Relaxed structures from a DFT study of SnO2 (P42/mnm) with Si on 6.25% of the Sn sites (1.7×10²¹ cm⁻³); periodic array of neutral dopants, at the undoped r2SCAN lattice

They can include metastable forms, forms that only their symmetry keeps from distorting, and reference structures, such as a clean host or a free molecule. Many lattices were held, and may come from another functional.

A doped cell (Sn15SiO32), relaxed in r2SCAN on the undoped crystal's lattice:
{"group": "Fmmm", "cell": {"a": 12.804, "b": 13.461, "c": 13.461}, "sites": [["O", "8i", 0, 0, 0.139], ["O", "8i", 0, 0, 0.3422], ["O", "16j", 0.25, 0.25, 0.0961], ["O", "16m", 0, 0.2463, 0.4023], ["O", "16n", 0.2484, 0, 0.3472], ["O", "16o", 0.1097, 0.0905, 0], ["O", "16o", 0.1266, 0.0972, 0.5], ["O", "32p", 0.1251, 0.153, 0.2471], ["Si", "4a", 0, 0, 0], ["Sn", "4b", 0, 0, 0.5], ["Sn", "8c", 0, 0.25, 0.25], ["Sn", "8f", 0.25, 0.25, 0.25], ["Sn", "8g", 0.2452, 0, 0], ["Sn", "16n", 0.1237, 0, 0.2439], ["Sn", "16o", 0.1235, 0.2474, 0]]}
